Relaxed structures: Se

Hydrostatic pressure was applied to Se. The atoms and the lattice relaxed at each pressure.

Se (P3221), at 3 GPa, relaxed in PBE+D3(BJ) (VASP):
{"group": "P3_221", "cell": {"a": 3.871, "c": 5.157}, "sites": [["Se", "3a", 0, 0.2631, "1/3"]]}

Se (P3221), at 4.5 GPa, relaxed in PBE+D3(BJ) (VASP):
{"group": "P3_221", "cell": {"a": 3.813, "c": 5.16}, "sites": [["Se", "3a", 0, 0.268, "1/3"]]}

Se (P3221), at 6 GPa, relaxed in PBE+D3(BJ) (VASP):
{"group": "P3_221", "cell": {"a": 3.765, "c": 5.16}, "sites": [["Se", "3a", 0, 0.272, "1/3"]]}
